Relaxed structures: CoPdSi2

Films of CoPdSi2 with (010) faces were cut to different thicknesses. Each has the bulk's composition, and bare surfaces. Indices refer to the conventional cell of the ordered crystal (P21/m). The in-plane lattice was held at the bulk's, and all atoms relaxed.

The (010) surface of CoPdSi2 (P21/m), 4.9 Å film, relaxed in PBE (VASP):
12
Lattice="5.9986 -0.0013 0 -0.0905 5.4143 0 0 0 16.2917" pbc="T T F"
Pd 4.144 2.753 6.475
Si 2.7 0.81 6.649
Si 0.26 3.889 6.608
Co 4.799 0.05 6.759
Si 5.518 1.644 8.146
Pd 1.742 2.669 8.146
Si 3.372 4.388 8.146
Co 1.073 5.413 8.146
Co 4.799 0.05 9.533
Si 2.7 0.81 9.642
Si 0.26 3.889 9.683
Pd 4.144 2.753 9.817

The (010) surface of CoPdSi2 (P21/m), 6.6 Å film, relaxed in PBE (VASP):
16
Lattice="5.9986 -0.0013 0 -0.0905 5.4143 0 0 0 17.9375" pbc="T T F"
Si 2.728 0.847 6.641
Pd 4.183 2.78 6.563
Si 0.258 3.924 6.613
Co 4.818 0.075 6.816
Pd 1.771 2.682 8.027
Co 1.094 5.405 8.142
Si 5.55 1.626 8.205
Si 3.346 4.484 8.173
Si 0.358 3.787 9.733
Co 4.814 0.008 9.796
Si 2.562 0.929 9.764
Pd 4.137 2.731 9.911
Co 1.09 5.338 11.121
Si 5.65 1.489 11.324
Si 3.18 4.566 11.297
Pd 1.725 2.633 11.374

The (010) surface of CoPdSi2 (P21/m), 8.2 Å film, relaxed in PBE (VASP):
20
Lattice="5.9986 -0.0013 0 -0.0905 5.4143 0 0 0 19.5833" pbc="T T F"
Si 2.7 0.84 6.615
Pd 4.15 2.758 6.585
Si 0.235 3.863 6.639
Co 4.798 0.055 6.771
Pd 1.758 2.677 8.12
Co 1.092 5.389 8.075
Si 5.568 1.585 8.155
Si 3.34 4.499 8.174
Co 4.83 0.017 9.792
Si 2.51 0.835 9.792
Pd 4.13 2.705 9.792
Si 0.387 3.88 9.792
Si 5.568 1.585 11.428
Si 3.34 4.499 11.41
Pd 1.758 2.677 11.463
Co 1.092 5.389 11.508
Co 4.798 0.055 12.813
Si 0.235 3.863 12.944
Si 2.7 0.84 12.969
Pd 4.15 2.758 12.998

The (010) surface of CoPdSi2 (P21/m), 9.9 Å film, relaxed in PBE (VASP):
24
Lattice="5.9986 -0.0013 0 -0.0905 5.4143 0 0 0 21.2292" pbc="T T F"
Pd 4.154 2.781 6.542
Si 2.727 0.85 6.624
Si 0.241 3.887 6.615
Co 4.809 0.07 6.808
Co 1.094 5.413 8.047
Pd 1.761 2.684 8.109
Si 5.561 1.642 8.151
Si 3.329 4.479 8.16
Co 4.826 0.037 9.703
Si 2.497 0.836 9.796
Pd 4.146 2.717 9.847
Si 0.391 3.921 9.769
Pd 1.762 2.696 11.383
Si 3.411 4.577 11.433
Si 5.517 1.492 11.46
Co 1.083 5.376 11.526
Si 2.579 0.934 13.069
Pd 4.147 2.729 13.12
Si 0.347 3.771 13.078
Co 4.814 0 13.182
Co 1.099 5.343 14.421
Si 5.667 1.526 14.614
Si 3.181 4.563 14.605
Pd 1.754 2.632 14.688
